Relaxed structures: BaSrNiWO6

In BaSrNiWO6, one Ba atom in 4 was replaced by Rb, Cs or La. All runs used one cell of 40 atoms, in which the atoms and the lattice relaxed.

Rb substituting for Ba in BaSrNiWO6 (F-43m), 1 in 4, spin-polarized, relaxed in PBEsol (VASP):
{"group": "P-43m", "cell": {"a": 7.898}, "sites": [["Ba", "3d", 0, 0, 0.5], ["Ni", "4e", 0.2507, 0.2507, 0.2507], ["O", "12i", 0.0059, 0.2494, 0.7506], ["O", "12i", 0.2469, 0.2469, 0.5062], ["Rb", "1b", 0.5, 0.5, 0.5], ["Sr", "1a", 0, 0, 0], ["Sr", "3c", 0, 0.5, 0.5], ["W", "4e", 0.2518, 0.2518, 0.7482]]}

Cs substituting for Ba in BaSrNiWO6 (F-43m), 1 in 4, spin-polarized, relaxed in PBEsol (VASP):
{"group": "P-43m", "cell": {"a": 7.935}, "sites": [["Ba", "3d", 0, 0, 0.5], ["Cs", "1b", 0.5, 0.5, 0.5], ["Ni", "4e", 0.25, 0.25, 0.25], ["O", "12i", 0.0053, 0.2481, 0.7519], ["O", "12i", 0.244, 0.244, 0.5085], ["Sr", "1a", 0, 0, 0], ["Sr", "3c", 0, 0.5, 0.5], ["W", "4e", 0.2497, 0.2497, 0.7503]]}

La substituting for Ba in BaSrNiWO6 (F-43m), 1 in 4, spin-polarized, relaxed in PBEsol (VASP):
{"group": "P-4", "cell": {"a": 7.916, "c": 7.944}, "sites": [["Ba", "1c", 0.5, 0.5, 0], ["Ba", "2g", 0, 0.5, 0.5052], ["La", "1a", 0, 0, 0], ["Ni", "4h", 0.2494, 0.2498, 0.7497], ["O", "4h", 0.0065, 0.7218, 0.7673], ["O", "4h", 0.0066, 0.2099, 0.2347], ["O", "4h", 0.2195, 0.4893, 0.2496], ["O", "4h", 0.236, 0.2379, 0.4898], ["O", "4h", 0.2511, 0.7476, 0.9944], ["O", "4h", 0.2781, 0.5097, 0.7368], ["Sr", "1b", 0, 0, 0.5], ["Sr", "1d", 0.5, 0.5, 0.5], ["Sr", "2g", 0, 0.5, 0.006], ["W", "4h", 0.248, 0.7497, 0.7516]]}
